Relaxed structures: PdAgCuIn

In PdAgCuIn, every Cu atom was replaced by Co, Ni or Au. Each began in the structure of PdAgCuIn, and the atoms and the lattice relaxed within its symmetry.

PdAgAuIn (P3m1), held on the lattice of PdAgCuIn, relaxed in PBE (Quantum ESPRESSO):
{"group": "P3m1", "cell": {"a": 3.026, "c": 8.627}, "sites": [["Ag", "1a", 0, 0, 0.5055], ["Au", "1b", "1/3", "2/3", 0.2501], ["In", "1a", 0, 0, 0.9905], ["Pd", "1b", "1/3", "2/3", 0.754]]}
